Relaxed structures: CuInSe2

Biaxial strain was applied to CuInSe2 in the (0001) plane. Positive strain is tensile. Indices refer to the conventional cell of the ordered crystal (P3m1). The atoms and the rest of the lattice relaxed, so that the only stress is the imposed one.

CuInSe2 (P3m1), relaxed in PBEsol (VASP):
{"group": "P3m1", "cell": {"a": 4.068, "c": 6.723}, "sites": [["Cu", "1a", 0, 0, 0.9728], ["In", "1b", "1/3", "2/3", 0.5295], ["Se", "1a", 0, 0, 0.3419], ["Se", "1b", "1/3", "2/3", 0.9075]]}

CuInSe2 (P3m1), -1% biaxial strain in the (0001) plane, relaxed in PBEsol (VASP):
{"group": "P3m1", "cell": {"a": 4.027, "c": 6.769}, "sites": [["Cu", "1a", 0, 0, 0.9747], ["In", "1b", "1/3", "2/3", 0.5306], ["Se", "1a", 0, 0, 0.3406], ["Se", "1b", "1/3", "2/3", 0.9059]]}

CuInSe2 (P3m1), +1% biaxial strain in the (0001) plane, relaxed in PBEsol (VASP):
{"group": "P3m1", "cell": {"a": 4.108, "c": 6.681}, "sites": [["Cu", "1a", 0, 0, 0.9712], ["In", "1b", "1/3", "2/3", 0.5284], ["Se", "1a", 0, 0, 0.3431], ["Se", "1b", "1/3", "2/3", 0.909]]}

CuInSe2 (P3m1), +2% biaxial strain in the (0001) plane, relaxed in PBEsol (VASP):
{"group": "P3m1", "cell": {"a": 4.149, "c": 6.639}, "sites": [["Cu", "1a", 0, 0, 0.9702], ["In", "1b", "1/3", "2/3", 0.527], ["Se", "1a", 0, 0, 0.3442], ["Se", "1b", "1/3", "2/3", 0.9103]]}

CuInSe2 (P3m1), +2% biaxial strain in the (0001) plane, other dimensions held, relaxed in PBEsol (VASP):
{"group": "P3m1", "cell": {"a": 4.149, "c": 6.724}, "sites": [["Cu", "1a", 0, 0, 0.9715], ["In", "1b", "1/3", "2/3", 0.5277], ["Se", "1a", 0, 0, 0.3444], ["Se", "1b", "1/3", "2/3", 0.9081]]}
